AgAsOTe (P3m1)

This crystal was derived from CuSbSTe (P3m1; itself made from MgTe by substitution) by replacing Sb by As, then replacing Cu by Ag, then replacing S by O.

Method
PBEsol: plane-wave DFT (GPAW), gave the structure
MACE-MPA-0: machine-learned potential, relaxed for itself

Computing times, on virtual CPUs of a shared server
Method | k-points | One run
PBEsol (GPAW) | 10×10×6 | 2.3 min on 2 CPUs
rSCAN (VASP) | 10×10×6 | not given
MACE-MPA-0 | n/a | under 1 s on 1 CPU
One run is the wall time to compute the 4-atom cell from scratch, at fixed geometry with those k-points, plus any analysis of its bands, orbitals and charges, which differs between methods.

A machine-learned potential finds that this structure, once disturbed, distorts and gains at least 337 meV per atom. The density of states is a broadened average over interpolated bands, and can be 20% or more from the value at the Fermi level itself. The Fermi velocity is from interpolated bands, which at times puts it 10 to 20% too low.

Structure
data_AgAsOTe
_symmetry_space_group_name_H-M 'P3m1'
_symmetry_Int_Tables_number 156
_cell_length_a 3.862
_cell_length_b 3.862
_cell_length_c 6.568
_cell_angle_alpha 90
_cell_angle_beta 90
_cell_angle_gamma 120
loop_
_atom_site_label
_atom_site_fract_x
_atom_site_fract_y
_atom_site_fract_z
O1 0.6667 0.3333 0.9033
Ag1 0.6667 0.3333 0.5649
As1 0.3333 0.6667 0.9401
Te1 0.3333 0.6667 0.3316

Properties
Property | PBEsol | MACE-MPA-0
Formation energy (eV/atom) | 0.094 | −0.088
Volume per atom (Å³) | 21.21 | 22.33
Density of states at E_F (states/eV per atom) | 0.70 | n/a
Highest phonon at Γ (cm⁻¹) | n/a | 315
Mean Fermi velocity (10⁵ m/s) | 2.8 | n/a

It has no band gap in PBEsol. PBEsol in the program VASP has no result, as its relaxation didn't settle in 14 steps. LDA in the program VASP has no result, as it relaxes the crystal to another structure.

Stability
At 0 K, local-orbital PBE in the program CP2K finds it unstable, with imaginary vibration at the zone centre (down to 382i cm⁻¹). In PBEsol it is unstable against its elements.